Relaxed structures: Ni3Ge

The amount of Au in Ni3Ge was varied, by putting it in place of one Ni atom in cells of 32, 16 and 8 atoms. In each cell the atoms and the lattice relaxed.

Au substituting for Ni in Ni3Ge (Pm-3m), 4.17% Au, relaxed in r2SCAN:
{"group": "P4/mmm", "cell": {"a": 7.142, "c": 7.08}, "sites": [["Au", "1a", 0, 0, 0], ["Ge", "4j", 0.2611, 0.2611, 0], ["Ge", "4k", 0.2498, 0.2498, 0.5], ["Ni", "1b", 0, 0, 0.5], ["Ni", "1c", 0.5, 0.5, 0], ["Ni", "1d", 0.5, 0.5, 0.5], ["Ni", "2e", 0, 0.5, 0.5], ["Ni", "2f", 0, 0.5, 0], ["Ni", "8s", 0, 0.2556, 0.2561], ["Ni", "8t", 0.2507, 0.5, 0.2521]]}

Au substituting for Ni in Ni3Ge (Pm-3m), 4.17% Au, relaxed in PBEsol:
{"group": "P4/mmm", "cell": {"a": 7.125, "c": 7.063}, "sites": [["Au", "1a", 0, 0, 0], ["Ge", "4j", 0.2608, 0.2608, 0], ["Ge", "4k", 0.2498, 0.2498, 0.5], ["Ni", "1b", 0, 0, 0.5], ["Ni", "1c", 0.5, 0.5, 0], ["Ni", "1d", 0.5, 0.5, 0.5], ["Ni", "2e", 0, 0.5, 0.5], ["Ni", "2f", 0, 0.5, 0], ["Ni", "8s", 0, 0.2554, 0.2558], ["Ni", "8t", 0.2507, 0.5, 0.2521]]}

Au substituting for Ni in Ni3Ge (Pm-3m), 4.17% Au, relaxed in r2SCAN+SOC:
{"group": "P4/mmm", "cell": {"a": 7.141, "c": 7.08}, "sites": [["Au", "1a", 0, 0, 0], ["Ge", "4j", 0.2609, 0.2609, 0], ["Ge", "4k", 0.2499, 0.2499, 0.5], ["Ni", "1b", 0, 0, 0.5], ["Ni", "1c", 0.5, 0.5, 0], ["Ni", "1d", 0.5, 0.5, 0.5], ["Ni", "2e", 0, 0.5, 0.5], ["Ni", "2f", 0, 0.5, 0], ["Ni", "8s", 0, 0.2554, 0.256], ["Ni", "8t", 0.2507, 0.5, 0.252]]}

Au substituting for Ni in Ni3Ge (Pm-3m), 4.17% Au, relaxed in HSE06:
{"group": "P4/mmm", "cell": {"a": 7.134, "c": 7.072}, "sites": [["Au", "1a", 0, 0, 0], ["Ge", "4j", 0.2616, 0.2616, 0], ["Ge", "4k", 0.2496, 0.2496, 0.5], ["Ni", "1b", 0, 0, 0.5], ["Ni", "1c", 0.5, 0.5, 0], ["Ni", "1d", 0.5, 0.5, 0.5], ["Ni", "2e", 0, 0.5, 0.5], ["Ni", "2f", 0, 0.5, 0], ["Ni", "8s", 0, 0.2551, 0.2562], ["Ni", "8t", 0.2506, 0.5, 0.252]]}

Au substituting for Ni in Ni3Ge (Pm-3m), 4.17% Au, relaxed in HISS:
{"group": "P4/mmm", "cell": {"a": 7.093, "c": 7.031}, "sites": [["Au", "1a", 0, 0, 0], ["Ge", "4j", 0.2618, 0.2618, 0], ["Ge", "4k", 0.2495, 0.2495, 0.5], ["Ni", "1b", 0, 0, 0.5], ["Ni", "1c", 0.5, 0.5, 0], ["Ni", "1d", 0.5, 0.5, 0.5], ["Ni", "2e", 0, 0.5, 0.5], ["Ni", "2f", 0, 0.5, 0], ["Ni", "8s", 0, 0.2551, 0.2564], ["Ni", "8t", 0.2506, 0.5, 0.252]]}

Au substituting for Ni in Ni3Ge (Pm-3m), 8.33% Au, relaxed in r2SCAN:
{"group": "I4/mmm", "cell": {"a": 7.218, "c": 7.097}, "sites": [["Au", "2a", 0, 0, 0], ["Ge", "8h", 0.2387, 0.2387, 0.5], ["Ni", "2b", 0, 0, 0.5], ["Ni", "4c", 0, 0.5, 0], ["Ni", "16n", 0, 0.2551, 0.2541]]}

Au substituting for Ni in Ni3Ge (Pm-3m), 8.33% Au, relaxed in PBEsol:
{"group": "I4/mmm", "cell": {"a": 7.197, "c": 7.079}, "sites": [["Au", "2a", 0, 0, 0], ["Ge", "8h", 0.2391, 0.2391, 0.5], ["Ni", "2b", 0, 0, 0.5], ["Ni", "4c", 0, 0.5, 0], ["Ni", "16n", 0, 0.2549, 0.2536]]}

Au substituting for Ni in Ni3Ge (Pm-3m), 8.33% Au, relaxed in r2SCAN+SOC:
{"group": "I4/mmm", "cell": {"a": 7.215, "c": 7.097}, "sites": [["Au", "2a", 0, 0, 0], ["Ge", "8h", 0.2389, 0.2389, 0.5], ["Ni", "2b", 0, 0, 0.5], ["Ni", "4c", 0, 0.5, 0], ["Ni", "16n", 0, 0.255, 0.2539]]}

Au substituting for Ni in Ni3Ge (Pm-3m), 8.33% Au, relaxed in HSE06:
{"group": "I4/mmm", "cell": {"a": 7.21, "c": 7.089}, "sites": [["Au", "2a", 0, 0, 0], ["Ge", "8h", 0.2381, 0.2381, 0.5], ["Ni", "2b", 0, 0, 0.5], ["Ni", "4c", 0, 0.5, 0], ["Ni", "16n", 0, 0.2547, 0.2542]]}

Au substituting for Ni in Ni3Ge (Pm-3m), 8.33% Au, relaxed in HISS:
{"group": "I4/mmm", "cell": {"a": 7.168, "c": 7.05}, "sites": [["Au", "2a", 0, 0, 0], ["Ge", "8h", 0.2379, 0.2379, 0.5], ["Ni", "2b", 0, 0, 0.5], ["Ni", "4c", 0, 0.5, 0], ["Ni", "16n", 0, 0.2546, 0.2545]]}

Au substituting for Ni in Ni3Ge (Pm-3m), 16.7% Au, relaxed in r2SCAN:
{"group": "I4/mmm", "cell": {"a": 5.24, "c": 7.063}, "sites": [["Au", "2b", 0, 0, 0.5], ["Ge", "4c", 0, 0.5, 0], ["Ni", "2a", 0, 0, 0], ["Ni", "8f", 0.25, 0.25, 0.25]]}

Au substituting for Ni in Ni3Ge (Pm-3m), 16.7% Au, relaxed in PBEsol:
{"group": "I4/mmm", "cell": {"a": 5.223, "c": 7.038}, "sites": [["Au", "2b", 0, 0, 0.5], ["Ge", "4c", 0, 0.5, 0], ["Ni", "2a", 0, 0, 0], ["Ni", "8f", 0.25, 0.25, 0.25]]}

Au substituting for Ni in Ni3Ge (Pm-3m), 16.7% Au, relaxed in r2SCAN+SOC:
{"group": "I4/mmm", "cell": {"a": 5.238, "c": 7.058}, "sites": [["Au", "2b", 0, 0, 0.5], ["Ge", "4c", 0, 0.5, 0], ["Ni", "2a", 0, 0, 0], ["Ni", "8f", 0.25, 0.25, 0.25]]}

Au substituting for Ni in Ni3Ge (Pm-3m), 16.7% Au, relaxed in HSE06:
{"group": "I4/mmm", "cell": {"a": 5.245, "c": 7.022}, "sites": [["Au", "2b", 0, 0, 0.5], ["Ge", "4c", 0, 0.5, 0], ["Ni", "2a", 0, 0, 0], ["Ni", "8f", 0.25, 0.25, 0.25]]}

Au substituting for Ni in Ni3Ge (Pm-3m), 16.7% Au, relaxed in HISS:
{"group": "I4/mmm", "cell": {"a": 5.228, "c": 6.954}, "sites": [["Au", "2b", 0, 0, 0.5], ["Ge", "4c", 0, 0.5, 0], ["Ni", "2a", 0, 0, 0], ["Ni", "8f", 0.25, 0.25, 0.25]]}
